Relaxed structures: Li2ZnSi

In Li2ZnSi, one Li atom in 16 (next to 4 Li and 4 Si) was replaced by Na, Mg or Pb. All runs used one cell of 32 atoms, in which the atoms and the lattice relaxed.

Na substituting for Li (next to 4 Li and 4 Si) in Li2ZnSi (F-43m), 1 in 16, relaxed in r2SCAN (VASP):
{"group": "F-43m", "cell": {"a": 12.102}, "sites": [["Li", "4b", 0, 0, 0.5], ["Li", "16e", 0.1256, 0.1256, 0.6256], ["Li", "16e", 0.1275, 0.1275, 0.1275], ["Li", "24g", 0.0007, 0.25, 0.25], ["Na", "4a", 0, 0, 0], ["Si", "16e", 0.1248, 0.1248, 0.3752], ["Si", "16e", 0.1283, 0.1283, 0.8717], ["Zn", "4c", 0.25, 0.25, 0.25], ["Zn", "4d", 0.25, 0.25, 0.75], ["Zn", "24f", 0, 0, 0.2513]]}

Na substituting for Li (next to 4 Li and 4 Si) in Li2ZnSi (F-43m), 1 in 16, relaxed in PBEsol (VASP):
{"group": "F-43m", "cell": {"a": 12.046}, "sites": [["Li", "4b", 0, 0, 0.5], ["Li", "16e", 0.1256, 0.1256, 0.6256], ["Li", "16e", 0.1278, 0.1278, 0.1278], ["Li", "24g", 0.0002, 0.25, 0.25], ["Na", "4a", 0, 0, 0], ["Si", "16e", 0.1249, 0.1249, 0.3751], ["Si", "16e", 0.1284, 0.1284, 0.8716], ["Zn", "4c", 0.25, 0.25, 0.25], ["Zn", "4d", 0.25, 0.25, 0.75], ["Zn", "24f", 0, 0, 0.2511]]}

Mg substituting for Li (next to 4 Li and 4 Si) in Li2ZnSi (F-43m), 1 in 16, relaxed in r2SCAN (VASP):
{"group": "F-43m", "cell": {"a": 12.102}, "sites": [["Li", "4b", 0, 0, 0.5], ["Li", "16e", 0.1236, 0.1236, 0.6236], ["Li", "16e", 0.1295, 0.1295, 0.1295], ["Li", "24g", 0.0021, 0.25, 0.75], ["Mg", "4a", 0, 0, 0], ["Si", "16e", 0.1248, 0.1248, 0.3752], ["Si", "16e", 0.126, 0.126, 0.874], ["Zn", "4c", 0.25, 0.25, 0.25], ["Zn", "4d", 0.25, 0.25, 0.75], ["Zn", "24f", 0, 0, 0.2495]]}

Mg substituting for Li (next to 4 Li and 4 Si) in Li2ZnSi (F-43m), 1 in 16, relaxed in PBEsol (VASP):
{"group": "F-43m", "cell": {"a": 12.055}, "sites": [["Li", "4b", 0, 0, 0.5], ["Li", "16e", 0.124, 0.124, 0.624], ["Li", "16e", 0.1296, 0.1296, 0.1296], ["Li", "24g", 0.0017, 0.25, 0.75], ["Mg", "4a", 0, 0, 0], ["Si", "16e", 0.1248, 0.1248, 0.3752], ["Si", "16e", 0.1263, 0.1263, 0.8737], ["Zn", "4c", 0.25, 0.25, 0.25], ["Zn", "4d", 0.25, 0.25, 0.75], ["Zn", "24f", 0, 0, 0.2498]]}

Pb substituting for Li (next to 4 Li and 4 Si) in Li2ZnSi (F-43m), 1 in 16, relaxed in r2SCAN (VASP):
{"group": "F-43m", "cell": {"a": 12.282}, "sites": [["Li", "4b", 0, 0, 0.5], ["Li", "16e", 0.1274, 0.1274, 0.6274], ["Li", "16e", 0.1309, 0.1309, 0.1309], ["Li", "24g", 0.0013, 0.25, 0.75], ["Pb", "4a", 0, 0, 0], ["Si", "16e", 0.1246, 0.1246, 0.3754], ["Si", "16e", 0.1323, 0.1323, 0.8677], ["Zn", "4c", 0.25, 0.25, 0.25], ["Zn", "4d", 0.25, 0.25, 0.75], ["Zn", "24f", 0, 0, 0.2554]]}

Pb substituting for Li (next to 4 Li and 4 Si) in Li2ZnSi (F-43m), 1 in 16, relaxed in PBEsol (VASP):
{"group": "F-43m", "cell": {"a": 12.223}, "sites": [["Li", "4b", 0, 0, 0.5], ["Li", "16e", 0.127, 0.127, 0.627], ["Li", "16e", 0.1306, 0.1306, 0.1306], ["Li", "24g", 0.0006, 0.25, 0.75], ["Pb", "4a", 0, 0, 0], ["Si", "16e", 0.1247, 0.1247, 0.3753], ["Si", "16e", 0.1325, 0.1325, 0.8675], ["Zn", "4c", 0.25, 0.25, 0.25], ["Zn", "4d", 0.25, 0.25, 0.75], ["Zn", "24f", 0, 0, 0.2551]]}
